Relaxed structures: SnSe2

The amount of Hf in SnSe2 was varied, by putting it in place of one Sn atom in cells of 54, 27 and 18 atoms. In each cell the atoms and the lattice relaxed.

Hf substituting for Sn in SnSe2 (P-3m1), 5.56% Hf, relaxed in HSE06+D3 (VASP):
{"group": "R-3m", "cell": {"a": 11.439, "c": 38.03}, "sites": [["Hf", "3a", 0, 0, 0], ["Se", "18h", 0.1098, 0.5549, 0.0412], ["Se", "18h", 0.1101, 0.2203, 0.0412], ["Se", "18h", 0.1109, 0.5555, 0.3739], ["Se", "18h", 0.111, 0.5555, 0.541], ["Se", "18h", 0.111, 0.2221, 0.2077], ["Se", "18h", 0.1111, 0.2222, 0.541], ["Sn", "3b", 0, 0, 0.5], ["Sn", "6c", 0, 0, 0.1666], ["Sn", "6c", 0, 0, 0.3344], ["Sn", "18f", 0, 0.3325, 0], ["Sn", "18g", 0, 0.3332, 0.5]]}

Hf substituting for Sn in SnSe2 (P-3m1), 5.56% Hf, relaxed in rVV10 (our DFT code):
{"group": "R-3m", "cell": {"a": 11.786, "c": 36.491}, "sites": [["Hf", "3a", 0, 0, 0], ["Se", "18h", 0.1086, 0.2171, 0.0439], ["Se", "18h", 0.1098, 0.5549, 0.0445], ["Se", "18h", 0.1108, 0.5554, 0.377], ["Se", "18h", 0.111, 0.2219, 0.211], ["Se", "18h", 0.1111, 0.5555, 0.2107], ["Se", "18h", 0.1111, 0.2222, 0.8774], ["Sn", "3b", 0, 0, 0.5], ["Sn", "6c", 0, 0, 0.1668], ["Sn", "6c", 0, 0, 0.3347], ["Sn", "18f", 0, 0.332, 0], ["Sn", "18g", 0, 0.3332, 0.5]]}

Hf substituting for Sn in SnSe2 (P-3m1), 5.56% Hf, relaxed in r2SCAN+D3(BJ) (our DFT code):
{"group": "R-3m", "cell": {"a": 11.475, "c": 37.412}, "sites": [["Hf", "3a", 0, 0, 0], ["Se", "18h", 0.1099, 0.5549, 0.0422], ["Se", "18h", 0.1101, 0.2201, 0.0421], ["Se", "18h", 0.111, 0.5555, 0.375], ["Se", "18h", 0.111, 0.222, 0.2087], ["Se", "18h", 0.111, 0.5555, 0.5421], ["Se", "18h", 0.1111, 0.2222, 0.542], ["Sn", "3b", 0, 0, 0.5], ["Sn", "6c", 0, 0, 0.1666], ["Sn", "6c", 0, 0, 0.3343], ["Sn", "18f", 0, 0.3325, 0], ["Sn", "18g", 0, 0.3332, 0.5]]}

Hf substituting for Sn in SnSe2 (P-3m1), 11.1% Hf, relaxed in HSE06+D3 (VASP):
{"group": "R-3m", "cell": {"a": 11.42, "c": 19.105}, "sites": [["Hf", "3a", 0, 0, 0], ["Se", "18h", 0.1102, 0.2203, 0.0823], ["Se", "18h", 0.1103, 0.5551, 0.082], ["Se", "18h", 0.1107, 0.5553, 0.4146], ["Sn", "6c", 0, 0, 0.3348], ["Sn", "18f", 0, 0.3327, 0]]}

Hf substituting for Sn in SnSe2 (P-3m1), 11.1% Hf, relaxed in rVV10 (our DFT code):
{"group": "R-3m", "cell": {"a": 11.761, "c": 18.277}, "sites": [["Hf", "3a", 0, 0, 0], ["Se", "18h", 0.1085, 0.2171, 0.0879], ["Se", "18h", 0.1104, 0.5552, 0.421], ["Se", "18h", 0.1105, 0.5553, 0.0888], ["Sn", "6c", 0, 0, 0.3354], ["Sn", "18f", 0, 0.3327, 0]]}

Hf substituting for Sn in SnSe2 (P-3m1), 11.1% Hf, relaxed in r2SCAN+D3(BJ) (our DFT code):
{"group": "R-3m", "cell": {"a": 11.46, "c": 18.742}, "sites": [["Hf", "3a", 0, 0, 0], ["Se", "18h", 0.11, 0.2201, 0.0842], ["Se", "18h", 0.1105, 0.5552, 0.4169], ["Se", "18h", 0.1106, 0.5553, 0.0842], ["Sn", "6c", 0, 0, 0.3345], ["Sn", "18f", 0, 0.3328, 0]]}

Hf substituting for Sn in SnSe2 (P-3m1), 16.7% Hf, relaxed in HSE06+D3 (VASP):
{"group": "P-31m", "cell": {"a": 6.593, "c": 12.765}, "sites": [["Hf", "1a", 0, 0, 0], ["Se", "6k", 0, 0.3324, 0.1223], ["Se", "6k", 0, 0.3332, 0.6225], ["Sn", "1b", 0, 0, 0.5], ["Sn", "2c", "1/3", "2/3", 0], ["Sn", "2d", "1/3", "2/3", 0.5]]}

Hf substituting for Sn in SnSe2 (P-3m1), 16.7% Hf, relaxed in rVV10 (our DFT code) (doubtful: it relaxed to a cell whose proportions differ from the given one's by over 8%):
{"group": "P-31m", "cell": {"a": 6.818, "c": 11.998}, "sites": [["Hf", "1a", 0, 0, 0], ["Se", "6k", 0, 0.3247, 0.1326], ["Se", "6k", 0, 0.3327, 0.6342], ["Sn", "1b", 0, 0, 0.5], ["Sn", "2c", "1/3", "2/3", 0], ["Sn", "2d", "1/3", "2/3", 0.5]]}

Hf substituting for Sn in SnSe2 (P-3m1), 16.7% Hf, relaxed in r2SCAN+D3(BJ) (our DFT code):
{"group": "P-31m", "cell": {"a": 6.616, "c": 12.507}, "sites": [["Hf", "1a", 0, 0, 0], ["Se", "6k", 0, 0.3319, 0.1254], ["Se", "6k", 0, 0.3331, 0.626], ["Sn", "1b", 0, 0, 0.5], ["Sn", "2c", "1/3", "2/3", 0], ["Sn", "2d", "1/3", "2/3", 0.5]]}

Hf substituting for Sn in SnSe2 (P-3m1), 16.7% Hf, relaxed in LDA (GPAW) (doubtful: it relaxed to a cell whose proportions differ from the given one's by over 8%):
{"group": "P-31m", "cell": {"a": 6.591, "c": 11.596}, "sites": [["Hf", "1a", 0, 0, 0], ["Se", "6k", 0, 0.3259, 0.1344], ["Se", "6k", 0, 0.3325, 0.6357], ["Sn", "1b", 0, 0, 0.5], ["Sn", "2c", "1/3", "2/3", 0], ["Sn", "2d", "1/3", "2/3", 0.5]]}
